Crystal record: Y2SnS (I41/amd)

This crystal was modelled from Y2SiS (I41/amd) by replacing Si by Sn.

Method
r2SCAN: meta-GGA DFT (our DFT code), gave the structure
HSE06: hybrid DFT (our DFT code), relaxed for itself
PBEsol: plane-wave DFT (our DFT code), relaxed for itself
RPA@r2SCAN: random-phase approximation (VASP), at the r2SCAN geometry

Computing times, on virtual CPUs of a shared AMD EPYC server
Method | k-points | One run
r2SCAN (our DFT code) | 10×10×10 | 1.8 min on 1 CPU
PBEsol (our DFT code) | 10×10×10 | 44 s on 1 CPU
r2SCAN+D3(BJ) (our DFT code) | 10×10×10 | 92 s on 1 CPU
HSE06 (our DFT code) | 8×8×8 | 55 s on 12 CPUs
RPA@r2SCAN (VASP) | n/a | not given
One run is the wall time to compute the 8-atom cell from scratch, at fixed geometry with those k-points, plus any analysis of its bands, orbitals and charges, which differs between methods. The RPA's time for a cell covers about twenty starts of its program, on the primitive cell and several k-meshes, which count as one run.

The formation energy's elemental references include the S8 molecule. The RPA's numerical error is about 5 meV per atom in a crystal with a clear gap and 15 in one without, or at times three times that, so it doesn't resolve smaller differences. HSE06 tends to make a metal's bands too wide and its moments too large, so a GGA is often nearer to measurement. The density of states is a broadened average over interpolated bands, and can be 20% or more from the value at the Fermi level itself.

Properties
Property | r2SCAN | HSE06 | PBEsol | RPA@r2SCAN
Formation energy (eV/atom) | −1.553 | −1.499 | −1.405 | −1.532
Volume per atom (Å³) | 25.98 | 25.83 | 24.82 | n/a
Bulk modulus (GPa) | 69 | 69 | 73 | n/a
Density of states within 0.4 eV of E_F (states/eV per atom) | 0.23 | 0.18 | 0.30 | n/a
Shear modulus (GPa) | 42 | 42 | 39 | n/a
Debye temperature from elasticity (K) | 317 | 316 | 303 | n/a

It has no band gap in r2SCAN, and the states at the Fermi level are mainly Y d and Sn p. It has none in HSE06 either.

Stability
At 0 K, PBEsol finds no imaginary vibration at the zone centre.

Structure
{"space_group": "I41/amd (No. 141, origin choice 1)", "abc_angstrom": [5.951, 5.951, 11.737], "angles": [90, 90, 90], "sites": [["Sn", "4b", 0, 0, 0.5], ["S", "4a", 0, 0, 0], ["Y", "8e", 0, 0, 0.2414]]}